Relaxed structures: ZrSi2N4

A uniaxial stress strained ZrSi2N4 along [010]. Positive strain is tensile. Indices refer to the conventional cell of the ordered crystal (Pm). The atoms and the rest of the lattice relaxed, so that the only stress is the imposed one.

ZrSi2N4 (Pm), -1.2% uniaxial strain along [010], relaxed in PBE:
{"group": "Pm", "cell": {"a": 7.872, "b": 3.05, "c": 7.877, "beta": 113.98}, "sites": [["N", "1a", 0.2938, 0, 0.6547], ["N", "1a", 0.3197, 0, 0.292], ["N", "1a", 0.7593, 0, 0.0569], ["N", "1a", 0.9913, 0, 0.7308], ["N", "1b", 0.0264, 0.5, 0.3566], ["N", "1b", 0.3116, 0.5, 0.9734], ["N", "1b", 0.6302, 0.5, 0.6423], ["N", "1b", 0.6455, 0.5, 0.2947], ["Si", "1a", 0.1705, 0, 0.4149], ["Si", "1a", 0.2282, 0, 0.8406], ["Si", "1b", 0.4053, 0.5, 0.2238], ["Si", "1b", 0.788, 0.5, 0.1755], ["Zr", "1a", 0.5818, 0, 0.7709], ["Zr", "1b", 0.8484, 0.5, 0.5728]]}

ZrSi2N4 (Pm), -2.4% uniaxial strain along [010], relaxed in PBE:
{"group": "Pm", "cell": {"a": 7.887, "b": 3.013, "c": 7.889, "beta": 113.86}, "sites": [["N", "1a", 0.2933, 0, 0.6541], ["N", "1a", 0.3194, 0, 0.2922], ["N", "1a", 0.7597, 0, 0.056], ["N", "1a", 0.9924, 0, 0.7317], ["N", "1b", 0.0255, 0.5, 0.3569], ["N", "1b", 0.3135, 0.5, 0.9738], ["N", "1b", 0.6298, 0.5, 0.6415], ["N", "1b", 0.6455, 0.5, 0.2948], ["Si", "1a", 0.1703, 0, 0.4152], ["Si", "1a", 0.2286, 0, 0.8402], ["Si", "1b", 0.4058, 0.5, 0.2241], ["Si", "1b", 0.7879, 0.5, 0.1757], ["Zr", "1a", 0.5804, 0, 0.7715], ["Zr", "1b", 0.8479, 0.5, 0.5724]]}

ZrSi2N4 (Pm), -3.6% uniaxial strain along [010], relaxed in PBE:
{"group": "Pm", "cell": {"a": 7.9, "b": 2.976, "c": 7.901, "beta": 113.73}, "sites": [["N", "1a", 0.0549, 0, 0.7602], ["N", "1a", 0.2924, 0, 0.319], ["N", "1a", 0.6535, 0, 0.2927], ["N", "1a", 0.7327, 0, 0.9934], ["N", "1b", 0.2949, 0.5, 0.6456], ["N", "1b", 0.3571, 0.5, 0.0246], ["N", "1b", 0.6407, 0.5, 0.6294], ["N", "1b", 0.9742, 0.5, 0.3154], ["Si", "1a", 0.4154, 0, 0.17], ["Si", "1a", 0.8399, 0, 0.2288], ["Si", "1b", 0.1759, 0.5, 0.7879], ["Si", "1b", 0.2243, 0.5, 0.4064], ["Zr", "1a", 0.772, 0, 0.5789], ["Zr", "1b", 0.572, 0.5, 0.8474]]}

ZrSi2N4 (Pm), -3.6% uniaxial strain along [010], other dimensions held, relaxed in PBE:
{"group": "Pm", "cell": {"a": 7.859, "b": 2.976, "c": 7.866, "beta": 114.14}, "sites": [["N", "1a", 0.2924, 0, 0.6551], ["N", "1a", 0.3188, 0, 0.2932], ["N", "1a", 0.7604, 0, 0.0535], ["N", "1a", 0.9924, 0, 0.737], ["N", "1b", 0.0246, 0.5, 0.3573], ["N", "1b", 0.3158, 0.5, 0.9758], ["N", "1b", 0.6265, 0.5, 0.6345], ["N", "1b", 0.6461, 0.5, 0.2941], ["Si", "1a", 0.17, 0, 0.4156], ["Si", "1a", 0.2297, 0, 0.8424], ["Si", "1b", 0.4065, 0.5, 0.2258], ["Si", "1b", 0.7873, 0.5, 0.1744], ["Zr", "1a", 0.5801, 0, 0.7689], ["Zr", "1b", 0.8493, 0.5, 0.5723]]}
